Computed properties of AgFeMnO4 (Imma)

This crystal was modelled from LiFeMnO4 (Imma) by replacing Li by Ag.

VASP relaxed the cell in PBE, with PBE PAW potentials (O, Mn_pv, Fe, Ag), a 520 eV cutoff, Gaussian smearing of 0.1 eV. That geometry also served for r2SCAN (VASP). A copy was also relaxed with the machine-learned potential PET-OMat-S.

Computing times, on virtual CPUs of a shared server
Method | k-points | One run
PBE (VASP) | 7×7×7 | 3.8 min on 16 CPUs
r2SCAN (VASP) | 7×7×7 | 5.2 min on 16 CPUs
PET-OMat-S | n/a | under 1 s on 1 CPU
One run is the wall time to compute the 14-atom cell from scratch, at fixed geometry with those k-points, plus any analysis of its bands, orbitals and charges, which differs between methods.

PBE often misses the gap of magnetic compounds like this one. The formation energy's elemental references include antiferromagnetic fcc Mn. Bulk AgFeMnO4 was computed with parallel spins. At its relaxed geometry under PBE, one antiparallel start ends about 55 meV per magnetic atom lower, so the moment, gap and stability given are not the ground state's.

The crystal is orthorhombic (Imma). Its primitive cell in extended XYZ format, in Å:
14
Lattice="-2.9712 3.0463 4.5088 2.9712 -3.0463 4.5088 2.9712 3.0463 -4.5088" pbc="T T T"
Ag 2.971 1.523 -1.102
Ag 0 1.523 5.61
O 1.681 -1.523 4.831
O 0 0.276 2.153
O 0 2.77 2.153
O 1.29 1.523 0.322
O 1.681 1.523 4.187
O 2.971 2.77 2.356
O 2.971 0.276 2.356
O 1.29 4.569 -0.322
Mn -1.486 1.523 2.254
Mn 1.486 1.523 2.254
Fe 0 0 0
Fe 0 3.046 0

At 0 K, PET-OMat-S finds no imaginary vibration at the zone centre.

Property | Method and value
Formation energy (eV/atom) | PBE gives −1.112
Spin moment per atom (μB) | PBE gives 1.02, r2SCAN gives 1.14
Volume per atom (Å³) | PBE gives 11.66, PET-OMat-S gives 11.98
Bulk modulus (GPa) | PET-OMat-S gives 133

It has no band gap in PBE, and the states at the Fermi level are mainly Fe d and O p.